BiTaC2 (R3m)

BiTaC2 was built from SbVC2 (R3m; itself made from SiC by substitution) by replacing V by Ta, then replacing Sb by Bi.

How was it computed?
VASP relaxed the cell in PBE+D3(BJ), with PBE PAW potentials (C, Ta_pv, Bi_d), a 520 eV cutoff, Gaussian smearing of 0.1 eV. That geometry also served for the hybrid HSE06 (our DFT code). A copy was also relaxed with PBEsol+D3(BJ)+SOC (our DFT code).

Computing times, on virtual CPUs of a shared Intel Xeon (Granite Rapids) server
Method | k-points | One run
PBE+D3(BJ) (VASP) | 9×9×9 | not given
PBEsol+D3(BJ)+SOC (our DFT code) | 9×9×9 | 2.2 min on 1 CPU
r2SCAN+rVV10+SOC (our DFT code) | 9×9×9 | 3.9 min on 1 CPU
HSE06 (our DFT code) | 5×5×5 | 1.9 min on 1 CPU
One run is the wall time to compute the 4-atom cell from scratch, at fixed geometry with those k-points, plus any analysis of its bands, orbitals and charges, which differs between methods.

A machine-learned potential finds that this structure, once disturbed, distorts and gains at least 47 meV per atom. The HSE06 k-mesh misses a band edge, which was reached by a step of 0.58 eV along the PBE+D3(BJ) bands. The formation energy's elemental references include diamond-cubic C. In PBE+D3(BJ), the conduction edge lies off the points of symmetry and was only roughly located, which at times puts the electron mass 10% or more off. In PBE+D3(BJ), the valence edge lies off the points of symmetry and was only roughly located, which at times puts the hole mass 10% or more off.

What does the calculation predict?
Property | Method and value
Band gap (eV) | PBE+D3(BJ) gives 0.75, HSE06 gives 1.27, PBEsol+D3(BJ)+SOC gives 0.48
Formation energy (eV/atom) | PBE+D3(BJ) gives 0.706
Volume per atom (Å³) | PBE+D3(BJ) gives 18.52, PBEsol+D3(BJ)+SOC gives 17.75
Harmonic-mean electron mass (m_e) | PBE+D3(BJ) gives 0.550
Harmonic-mean hole mass (m_e) | PBE+D3(BJ) gives 0.67

In PBE+D3(BJ) the gap is indirect; the valence edge is mainly C p and Bi p; the conduction edge is mainly Ta d.

What is known of its stability?
At 0 K, the machine-learned potential MACE-MPA-0+D3(BJ) finds it unstable against strain. In PBE+D3(BJ) it is unstable against its elements.

Where are the atoms?
The crystal is trigonal, R3m (No. 160, hexagonal axes), with a = 3.463 Å, c = 21.405 Å. Its sites are C 3a (0, 0, 0.9751), 3a (0, 0, 0.5219); Ta 3a (0, 0, 0.6181); Bi 3a (0, 0, 0.1349).